Relaxed structures: SrOsO3

Films of SrOsO3 with (001) faces were cut to different thicknesses. Each has the bulk's composition, and bare surfaces. Indices refer to the conventional cell of the ordered crystal (C2/m). The in-plane lattice was held at the bulk's, and all atoms relaxed.

SrOsO3 (C2/m), relaxed in PBEsol:
{"group": "C2/m", "cell": {"a": 12.865, "b": 5.713, "c": 4.213, "beta": 103.41}, "sites": [["O", "4g", 0, 0.2842, 0], ["O", "8j", 0.1612, 0.2665, 0.6919], ["Os", "4i", 0.0635, 0.5, 0.7263], ["Sr", "4i", 0.164, 0, 0.2038]]}

SrOsO3 (C2/m), relaxed in r2SCAN+rVV10:
{"group": "C2/m", "cell": {"a": 12.868, "b": 5.722, "c": 4.215, "beta": 103.48}, "sites": [["O", "4g", 0, 0.2839, 0], ["O", "8j", 0.1607, 0.2667, 0.692], ["Os", "4i", 0.0631, 0.5, 0.7252], ["Sr", "4i", 0.1633, 0, 0.2039]]}

The (001) surface of SrOsO3 (C2/m), 4.1 Å film, relaxed in r2SCAN:
10
Lattice="5.7482 -0.0001 0 -2.8741 6.4596 0 0 0 15.5254" pbc="T T F"
O -1.386 5.081 6.466
O 1.386 5.081 6.466
Os 0 6.112 6.926
Sr 0 2.95 7.156
O 1.704 0.981 7.763
O 4.044 0.981 7.763
Sr 2.874 5.472 8.37
Os 2.874 2.31 8.599
O 1.488 3.34 9.059
O 4.26 3.34 9.059

The (001) surface of SrOsO3 (C2/m), 4.1 Å film, relaxed in PBEsol:
10
Lattice="5.7135 -0.0001 0 -2.8567 6.4321 0 0 0 15.5254" pbc="T T F"
O -1.388 5.057 6.459
O 1.389 5.057 6.459
Os 0 6.08 6.931
Sr 0 2.95 7.176
O 1.693 0.977 7.763
O 4.021 0.977 7.763
Sr 2.857 5.436 8.35
Os 2.857 2.306 8.594
O -1.468 3.329 9.067
O 1.468 3.329 9.067

The (001) surface of SrOsO3 (C2/m), 4.1 Å film, relaxed in r2SCAN+rVV10:
10
Lattice="5.7225 -0.0001 0 -2.8612 6.4346 0 0 0 15.5254" pbc="T T F"
O -1.386 5.055 6.466
O 1.386 5.055 6.466
Os 0 6.085 6.924
Sr 0 2.932 7.146
O 1.692 0.977 7.763
O 4.031 0.977 7.763
Sr 2.861 5.458 8.379
Os 2.861 2.304 8.601
O -1.475 3.334 9.06
O 1.475 3.334 9.06

The (001) surface of SrOsO3 (C2/m), 8.2 Å film, relaxed in r2SCAN:
20
Lattice="5.7482 -0.0001 0 -2.8741 6.4596 0 0 0 19.6239" pbc="T T F"
O -1.482 5.202 6.439
O 1.482 5.202 6.439
Os 0 6.025 6.799
Sr 0 2.818 7.186
O 1.65 0.986 7.712
O 4.098 0.985 7.712
Sr 2.874 5.526 8.664
Os 2.874 2.01 8.855
O 1.533 3.339 8.99
O 4.216 3.339 8.99
O -1.341 6.064 10.634
O 1.341 6.064 10.634
Os 2.874 0.933 10.769
Sr 0 3.877 10.96
O 1.65 1.958 11.912
O 4.098 1.958 11.912
Sr 0 0.126 12.438
Os 2.874 3.378 12.825
O -1.392 4.201 13.185
O 1.393 4.201 13.185

The (001) surface of SrOsO3 (C2/m), 8.2 Å film, relaxed in PBEsol:
20
Lattice="5.7135 -0.0001 0 -2.8567 6.4321 0 0 0 19.6239" pbc="T T F"
O -1.482 5.174 6.443
O 1.482 5.174 6.443
Os 0 5.995 6.815
Sr 0 2.809 7.221
O 1.641 0.973 7.715
O 4.073 0.973 7.715
Sr 2.857 5.49 8.674
Os 2.857 2.007 8.85
O 1.517 3.337 8.998
O 4.197 3.337 8.998
O -1.34 6.025 10.626
O 1.34 6.025 10.626
Os 2.857 0.924 10.774
Sr 0 3.873 10.95
O 1.641 1.958 11.909
O 4.073 1.958 11.909
Sr 0 0.122 12.403
Os 2.857 3.368 12.809
O -1.375 4.189 13.181
O 1.375 4.188 13.181

The (001) surface of SrOsO3 (C2/m), 8.2 Å film, relaxed in r2SCAN+rVV10:
20
Lattice="5.7225 -0.0001 0 -2.8612 6.4346 0 0 0 19.6239" pbc="T T F"
O -1.48 5.167 6.451
O 1.48 5.167 6.451
Os 0 5.993 6.809
Sr 0 2.807 7.183
O 1.638 0.977 7.717
O 4.085 0.977 7.717
Sr 2.861 5.507 8.671
Os 2.861 2.004 8.857
O 1.521 3.33 8.992
O 4.201 3.33 8.992
O -1.34 6.036 10.632
O 1.34 6.036 10.632
Os 2.861 0.928 10.767
Sr 0 3.859 10.953
O 1.638 1.955 11.907
O 4.085 1.955 11.907
Sr 0 0.125 12.441
Os 2.861 3.373 12.815
O -1.381 4.2 13.173
O 1.381 4.2 13.173

The (001) surface of SrOsO3 (C2/m), 12.3 Å film, relaxed in r2SCAN:
30
Lattice="5.7482 -0.0001 0 -2.8741 6.4596 0 0 0 23.7225" pbc="T T F"
O -1.481 5.204 6.428
O 1.481 5.204 6.428
Os 0 6.032 6.781
Sr 0 2.838 7.21
O 1.65 0.993 7.69
O 4.098 0.993 7.69
Sr 2.874 5.535 8.649
Os 2.874 1.997 8.849
O 1.548 3.346 9.007
O 4.2 3.346 9.007
O -1.348 6.055 10.615
O 1.348 6.055 10.615
Os 2.874 0.869 10.732
Sr 0 3.873 11.008
O 1.643 1.962 11.861
O 4.105 1.962 11.861
Sr 0 0.051 12.714
Os 2.874 3.056 12.991
O -1.526 4.329 13.107
O 1.526 4.329 13.107
O 1.548 0.578 14.715
O 4.2 0.578 14.715
Os 2.874 1.928 14.874
Sr 0 4.849 15.073
O 1.65 2.931 16.032
O 4.098 2.931 16.032
Sr 0 1.087 16.513
Os 2.874 4.352 16.942
O -1.393 5.18 17.295
O 1.393 5.18 17.295

The (001) surface of SrOsO3 (C2/m), 12.3 Å film, relaxed in PBEsol:
30
Lattice="5.7135 -0.0001 0 -2.8567 6.4321 0 0 0 23.7225" pbc="T T F"
O -1.482 5.171 6.443
O 1.482 5.171 6.443
Os 0 5.996 6.806
Sr 0 2.825 7.256
O 1.641 0.975 7.702
O 4.073 0.975 7.702
Sr 2.857 5.501 8.673
Os 2.857 1.993 8.851
O 1.533 3.343 9.025
O 4.18 3.343 9.025
O -1.347 6.016 10.62
O 1.347 6.016 10.62
Os 2.857 0.859 10.743
Sr 0 3.868 11.016
O 1.629 1.954 11.861
O 4.084 1.954 11.861
Sr 0 0.04 12.706
Os 2.857 3.048 12.98
O -1.51 4.324 13.102
O 1.51 4.324 13.102
O 1.533 0.564 14.697
O 4.18 0.564 14.697
Os 2.857 1.915 14.871
Sr 0 4.839 15.05
O 1.641 2.932 16.02
O 4.073 2.932 16.02
Sr 0 1.082 16.467
Os 2.857 4.344 16.917
O -1.375 5.169 17.279
O 1.375 5.169 17.279

The (001) surface of SrOsO3 (C2/m), 12.3 Å film, relaxed in r2SCAN+rVV10:
30
Lattice="5.7225 -0.0001 0 -2.8612 6.4346 0 0 0 23.7225" pbc="T T F"
O -1.48 5.164 6.447
O 1.48 5.164 6.447
Os 0 5.995 6.797
Sr 0 2.822 7.216
O 1.639 0.98 7.704
O 4.084 0.98 7.704
Sr 2.861 5.513 8.665
Os 2.861 1.987 8.859
O 1.537 3.333 9.02
O 4.186 3.333 9.02
O -1.348 6.023 10.622
O 1.348 6.023 10.622
Os 2.861 0.859 10.739
Sr 0 3.854 11.01
O 1.63 1.955 11.861
O 4.093 1.955 11.861
Sr 0 0.056 12.712
Os 2.861 3.05 12.984
O -1.513 4.321 13.1
O 1.514 4.321 13.1
O 1.537 0.576 14.703
O 4.186 0.576 14.703
Os 2.861 1.923 14.863
Sr 0 4.831 15.058
O 1.639 2.929 16.019
O 4.084 2.929 16.019
Sr 0 1.087 16.507
Os 2.861 4.349 16.926
O -1.381 5.18 17.275
O 1.382 5.18 17.275

The (001) surface of SrOsO3 (C2/m), 16.4 Å film, relaxed in r2SCAN:
40
Lattice="5.7482 -0.0001 0 -2.8741 6.4596 0 0 0 27.8211" pbc="T T F"
O -1.48 5.208 6.419
O 1.48 5.208 6.419
Os 0 6.038 6.769
Sr 0 2.845 7.202
O 1.65 1.001 7.676
O 4.098 1.001 7.676
Sr 2.874 5.541 8.642
Os 2.874 2.003 8.836
O 1.549 3.351 9
O 4.2 3.351 9
O -1.349 6.057 10.609
O 1.349 6.057 10.609
Os 2.874 0.87 10.717
Sr 0 3.881 11.014
O 1.642 1.971 11.841
O 4.107 1.971 11.841
Sr 0 0.057 12.707
Os 2.874 3.04 12.984
O -1.541 4.334 13.122
O 1.541 4.334 13.122
O 1.541 0.572 14.699
O 4.208 0.572 14.699
Os 2.874 1.865 14.837
Sr 0 4.848 15.115
O 1.642 2.934 15.98
O 4.107 2.934 15.98
Sr 0 1.025 16.807
Os 2.874 4.035 17.104
O -1.525 5.308 17.212
O 1.525 5.308 17.212
O 1.549 1.554 18.821
O 4.2 1.554 18.821
Os 2.874 2.903 18.985
Sr 0 5.825 19.179
O -1.65 3.905 20.145
O 1.65 3.905 20.145
Sr 0 2.06 20.619
Os 2.874 5.328 21.052
O -1.394 6.157 21.402
O 1.394 6.157 21.402

The (001) surface of SrOsO3 (C2/m), 16.4 Å film, relaxed in PBEsol:
40
Lattice="5.7135 -0.0001 0 -2.8567 6.4321 0 0 0 27.8211" pbc="T T F"
O -1.481 5.178 6.445
O 1.482 5.178 6.445
Os 0 6.004 6.807
Sr 0 2.834 7.257
O 1.641 0.985 7.699
O 4.073 0.985 7.699
Sr 2.857 5.508 8.675
Os 2.857 2.001 8.851
O 1.533 3.348 9.028
O 4.181 3.348 9.028
O -1.348 6.016 10.624
O 1.348 6.016 10.624
Os 2.857 0.86 10.737
Sr 0 3.875 11.033
O 1.627 1.961 11.85
O 4.087 1.961 11.85
Sr 0 0.049 12.71
Os 2.857 3.036 12.981
O -1.524 4.328 13.127
O 1.525 4.328 13.127
O 1.525 0.557 14.694
O 4.189 0.557 14.694
Os 2.857 1.849 14.84
Sr 0 4.836 15.111
O 1.627 2.923 15.971
O 4.087 2.923 15.971
Sr 0 1.01 16.788
Os 2.857 4.024 17.084
O -1.509 5.3 17.197
O 1.509 5.3 17.197
O 1.533 1.537 18.793
O 4.181 1.536 18.793
Os 2.857 2.883 18.97
Sr 0 5.809 19.146
O -1.641 3.899 20.122
O 1.641 3.899 20.122
Sr 0 2.051 20.564
Os 2.857 5.313 21.014
O -1.375 6.139 21.376
O 1.375 6.139 21.376

The (001) surface of SrOsO3 (C2/m), 16.4 Å film, relaxed in r2SCAN+rVV10:
40
Lattice="5.7225 -0.0001 0 -2.8612 6.4346 0 0 0 27.8211" pbc="T T F"
O -1.479 5.164 6.45
O 1.479 5.164 6.45
Os 0 5.996 6.798
Sr 0 2.826 7.219
O 1.638 0.983 7.7
O 4.085 0.983 7.7
Sr 2.861 5.513 8.667
Os 2.861 1.987 8.857
O 1.537 3.333 9.024
O 4.186 3.333 9.024
O -1.349 6.018 10.626
O 1.349 6.018 10.626
Os 2.861 0.855 10.734
Sr 0 3.856 11.027
O 1.628 1.959 11.85
O 4.095 1.959 11.85
Sr 0 0.057 12.712
Os 2.861 3.031 12.985
O -1.528 4.322 13.125
O 1.528 4.322 13.125
O 1.528 0.565 14.696
O 4.194 0.565 14.696
Os 2.861 1.856 14.836
Sr 0 4.829 15.109
O 1.628 2.928 15.971
O 4.095 2.928 15.971
Sr 0 1.03 16.794
Os 2.861 4.031 17.087
O -1.512 5.303 17.195
O 1.513 5.303 17.195
O 1.537 1.554 18.797
O 4.186 1.554 18.797
Os 2.861 2.899 18.964
Sr 0 5.808 19.154
O -1.638 3.903 20.121
O 1.638 3.903 20.121
Sr 0 2.061 20.602
Os 2.861 5.325 21.023
O -1.382 6.157 21.371
O 1.382 6.157 21.371
